Relaxed structures: InGaN2

In InGaN2, a fraction x of the Ga atoms was replaced by Al. Every composition used one cell of 12 atoms with 3 of these sites, and the atoms and the lattice relaxed.

In3AlGa2N6 (P31m), relaxed in r2SCAN:
{"group": "P31m", "cell": {"a": 5.789, "c": 5.487}, "sites": [["Al", "1a", 0, 0, 0.0054], ["Ga", "2b", "1/3", "2/3", 0.0047], ["In", "3c", 0, 0.3308, 0.5034], ["N", "1a", 0, 0, 0.3444], ["N", "2b", "1/3", "2/3", 0.355], ["N", "3c", 0, 0.3247, 0.9002]]}

In3Al2GaN6 (P31m), relaxed in r2SCAN:
{"group": "P31m", "cell": {"a": 5.759, "c": 5.47}, "sites": [["Al", "2b", "1/3", "2/3", 0.005], ["Ga", "1a", 0, 0, 0.0049], ["In", "3c", 0, 0.336, 0.504], ["N", "1a", 0, 0, 0.3561], ["N", "2b", "1/3", "2/3", 0.345], ["N", "3c", 0, 0.3424, 0.9024]]}
